Crystal record: Al4Si2SeS (I-4)

Al4Si2SeS was built from Al2SiS (I-42d) by replacing 50% of the S by Se in an ordered pattern.

HSE06: hybrid DFT (VASP), gave the structure
r2SCAN: meta-GGA DFT (VASP), relaxed for itself
MACE-MPA-0: machine-learned potential, relaxed for itself

Computing times, on virtual CPUs of a shared Intel Xeon server
Method | k-points | One run
HSE06 (VASP) | 3×3×3 | not given
r2SCAN (VASP) | 6×6×6 | not given
MS-PBEl (VASP) | 6×6×6 | not given
MS2 (GPAW) | 6×6×6 | 3.4 min on 2 CPUs
HSE12 (VASP) | 3×3×3 | not given
MACE-MPA-0 | n/a | under 1 s on 1 CPU
One run is the wall time to compute the 8-atom cell from scratch, at fixed geometry with those k-points, plus any analysis of its bands, orbitals and charges, which differs between methods. Semilocal runs correct the energies, forces and stresses of HSE06 (VASP) and HSE12 (VASP) for a coarse k-mesh, and a single run's time leaves them out.

The formation energy's elemental references include the S8 molecule. The HSE06 k-mesh is coarse, which can put its gap about 0.05 eV off.

The crystal is tetragonal (I-4). Its primitive cell in extended XYZ format, in Å:
8
Lattice="-2.8088 2.8088 5.6912 2.8088 -2.8088 5.6912 2.8088 2.8088 -5.6912" pbc="T T T"
Al 1.359 1.468 4.302
Al 1.468 -1.359 7.08
Al 1.45 1.341 -1.389
Al 1.341 4.168 1.389
Si 0 2.809 2.846
Si 0 0 0
Se 2.809 0 2.846
S 0 0 5.691

Al has 1 S at 2.44, 1 Se at 2.53 and 2 Si at 2.40 to 2.41 Å.

At 0 K, PBEsol in the program GPAW finds no imaginary vibration at the zone centre. Its HSE06 energy of mixing from Al2SiS and Al2SiSe in the I-42d structure is +3 meV/atom.

Property | HSE06 | r2SCAN | MACE-MPA-0
Band gap (eV) | 1.68 | 1.33 | n/a
Formation energy (eV/atom) | −0.399 | −0.405 | −0.317
Volume per atom (Å³) | 22.45 | 22.46 | 22.60
Bulk modulus (GPa) | 68 | 69 | 76
Harmonic-mean electron mass (m_e) | n/a | 0.392 | n/a
Harmonic-mean hole mass (m_e) | n/a | 0.59 | n/a

In HSE06 the gap is indirect. RPA@r2SCAN in the program VASP has no result, as it didn't converge within the allowed steps.